Relaxed structures: Ba2AlTaO6

In Ba2AlTaO6, every Ba atom was replaced by Ca, Sr or Pb. Each began in the structure of Ba2AlTaO6, and the atoms and the lattice relaxed within its symmetry.

Ca2AlTaO6 (P4/mmm), unstable to distortion according to a learned potential, relaxed in PBEsol (VASP):
{"group": "P4/mmm", "cell": {"a": 3.873, "c": 7.696}, "sites": [["Al", "1a", 0, 0, 0], ["Ca", "2h", 0.5, 0.5, 0.2044], ["O", "2e", 0, 0.5, 0.5], ["O", "2f", 0, 0.5, 0], ["O", "2g", 0, 0, 0.2454], ["Ta", "1b", 0, 0, 0.5]]}

Ca2AlTaO6 (P4/mmm), unstable to distortion according to a learned potential, relaxed in PBE (CP2K):
{"group": "P4/mmm", "cell": {"a": 3.893, "c": 7.762}, "sites": [["Al", "1a", 0, 0, 0], ["Ca", "2h", 0.5, 0.5, 0.207], ["O", "2e", 0, 0.5, 0.5], ["O", "2f", 0, 0.5, 0], ["O", "2g", 0, 0, 0.2479], ["Ta", "1b", 0, 0, 0.5]]}

Sr2AlTaO6 (P4/mmm), unstable to distortion according to a learned potential, relaxed in PBE (CP2K):
{"group": "P4/mmm", "cell": {"a": 3.951, "c": 7.893}, "sites": [["Al", "1a", 0, 0, 0], ["O", "2e", 0, 0.5, 0.5], ["O", "2f", 0, 0.5, 0], ["O", "2g", 0, 0, 0.2517], ["Sr", "2h", 0.5, 0.5, 0.2181], ["Ta", "1b", 0, 0, 0.5]]}

Pb2AlTaO6 (P4/mmm), relaxed in PBE (CP2K):
{"group": "P4/mmm", "cell": {"a": 3.979, "c": 7.928}, "sites": [["Al", "1a", 0, 0, 0], ["O", "2e", 0, 0.5, 0.5], ["O", "2f", 0, 0.5, 0], ["O", "2g", 0, 0, 0.2495], ["Pb", "2h", 0.5, 0.5, 0.2189], ["Ta", "1b", 0, 0, 0.5]]}

Sr2AlTaO6 (P4/mmm), held on the lattice of Ba2AlTaO6, relaxed in PBEsol (VASP):
{"group": "P4/mmm", "cell": {"a": 3.992, "c": 7.973}, "sites": [["Al", "1a", 0, 0, 0], ["O", "2e", 0, 0.5, 0.5], ["O", "2f", 0, 0.5, 0], ["O", "2g", 0, 0, 0.2513], ["Sr", "2h", 0.5, 0.5, 0.2146], ["Ta", "1b", 0, 0, 0.5]]}

Sr2AlTaO6 (P4/mmm), held on the lattice of Ba2AlTaO6, relaxed in PBE (CP2K):
{"group": "P4/mmm", "cell": {"a": 4.03, "c": 8.168}, "sites": [["Al", "1a", 0, 0, 0], ["O", "2e", 0, 0.5, 0.5], ["O", "2f", 0, 0.5, 0], ["O", "2g", 0, 0, 0.2564], ["Sr", "2h", 0.5, 0.5, 0.2168], ["Ta", "1b", 0, 0, 0.5]]}
